Relaxed structures: CaZn2Sb2

Hydrostatic pressure was applied to CaZn2Sb2. The atoms and the lattice relaxed at each pressure.

CaZn2Sb2 (P-3m1), relaxed in PBE (VASP):
{"group": "P-3m1", "cell": {"a": 4.496, "c": 7.474}, "sites": [["Ca", "1a", 0, 0, 0], ["Sb", "2d", "1/3", "2/3", 0.2572], ["Zn", "2d", "1/3", "2/3", 0.6336]]}

CaZn2Sb2 (P-3m1), at 2 GPa, relaxed in PBE (VASP):
{"group": "P-3m1", "cell": {"a": 4.44, "c": 7.349}, "sites": [["Ca", "1a", 0, 0, 0], ["Sb", "2d", "1/3", "2/3", 0.2546], ["Zn", "2d", "1/3", "2/3", 0.6329]]}

CaZn2Sb2 (P-3m1), at 4 GPa, relaxed in PBE (VASP):
{"group": "P-3m1", "cell": {"a": 4.393, "c": 7.247}, "sites": [["Ca", "1a", 0, 0, 0], ["Sb", "2d", "1/3", "2/3", 0.2523], ["Zn", "2d", "1/3", "2/3", 0.6321]]}

CaZn2Sb2 (P-3m1), at 6 GPa, relaxed in PBE (VASP):
{"group": "P-3m1", "cell": {"a": 4.352, "c": 7.157}, "sites": [["Ca", "1a", 0, 0, 0], ["Sb", "2d", "1/3", "2/3", 0.2503], ["Zn", "2d", "1/3", "2/3", 0.6317]]}
